Relaxed structures: WCrO6

Biaxial strain was applied to a sheet of WCrO6 in its plane. Positive strain is tensile. Only the atoms relaxed in the strained cells.

A sheet of WCrO6, +1% biaxial strain in its plane, relaxed in PBE (VASP):
8
Lattice="0 3.6212 0 -3.94 0 0 0 0 19.2969" pbc="T T F"
O -3.812 1.811 6.649
Cr -3.572 1.811 8.206
O -1.984 1.811 8.392
O -0.005 0 8.669
O -0.002 1.811 10.463
O -2.062 0 10.872
W -0.264 0 11.067
O -0.119 0 12.772

A sheet of WCrO6, +2% biaxial strain in its plane, relaxed in PBE (VASP):
8
Lattice="0 3.657 0 -3.979 0 0 0 0 19.2969" pbc="T T F"
O -3.855 1.829 6.687
Cr -3.592 1.829 8.241
O -2.004 1.829 8.406
O -3.963 0 8.693
O -0.014 1.829 10.45
O -2.081 0 10.851
W -0.289 0 11.03
O -0.119 0 12.734

A sheet of WCrO6, +3% biaxial strain in its plane, relaxed in PBE (VASP):
8
Lattice="0 3.6929 0 -4.018 0 0 0 0 19.2969" pbc="T T F"
O -3.899 1.846 6.722
Cr -3.613 1.846 8.272
O -2.026 1.846 8.417
O -3.982 0 8.713
O -0.026 1.846 10.437
O -2.099 0 10.833
W -0.312 0 10.997
O -0.116 0 12.699
